Crystal record: BaSrPt4GeSb3 (I212121)

BaSrPt4GeSb3 was modelled from Ba2Pt4GeSb3 (P-4m2) by replacing 50% of the Ba by Sr in an ordered pattern.

How was it computed?
VASP relaxed the cell in r2SCAN, with PBE PAW potentials (Ge_d, Sr_sv, Sb, Ba_sv_GW, Pt), a 520 eV cutoff, Gaussian smearing of 0.1 eV. A copy was also relaxed with PBEsol (VASP) and the machine-learned potential SevenNet-l3i5.

Computing times, on virtual CPUs of a shared Intel Xeon server
Method | k-points | One run
r2SCAN (VASP) | 5×5×5 | 4.4 min on 16 CPUs
PBEsol (VASP) | 5×5×5 | 2.6 min on 12 CPUs
OFR2 (VASP) | 5×5×5 | 5.7 min on 12 CPUs
SevenNet-l3i5 | n/a | under 1 s on 1 CPU
One run is the wall time to compute the 20-atom cell from scratch, at fixed geometry with those k-points, plus any analysis of its bands, orbitals and charges, which differs between methods.

A machine-learned potential finds that this structure, once disturbed, distorts and gains at least 9 meV per atom. The density of states is a broadened average over interpolated bands, and can be 20% or more from the value at the Fermi level itself.

Where are the atoms?
Orthorhombic, I212121 (No. 24), with a = 6.605 Å, b = 6.612 Å, c = 21.026 Å
Ge 4a (0.247, 0, 1/4)
Sb 4a (0.755, 0, 1/4), 4c (0, 1/4, 0.0607), 4c (0, 1/4, 0.5677)
Sr 4c (0, 1/4, 0.3746)
Ba 4c (0, 1/4, 0.8746)
Pt 4b (1/4, 0.515, 0), 4b (1/4, 0.987, 0), 4c (0, 1/4, 0.1899), 4c (0, 1/4, 0.6943)

What is known of its stability?
At 0 K, SevenNet-l3i5 finds it unstable, with imaginary vibration at the zone centre (down to 42i cm⁻¹).

What does the calculation predict?
Property | Method and value
Formation energy (eV/atom) | r2SCAN gives −0.867, PBEsol gives −0.794, SevenNet-l3i5 gives −0.795
Volume per atom (Å³) | r2SCAN gives 22.96, PBEsol gives 22.42, SevenNet-l3i5 gives 23.69
Density of states within 0.4 eV of E_F (states/eV per atom) | r2SCAN gives 0.45, PBEsol gives 0.48

It has no band gap in r2SCAN.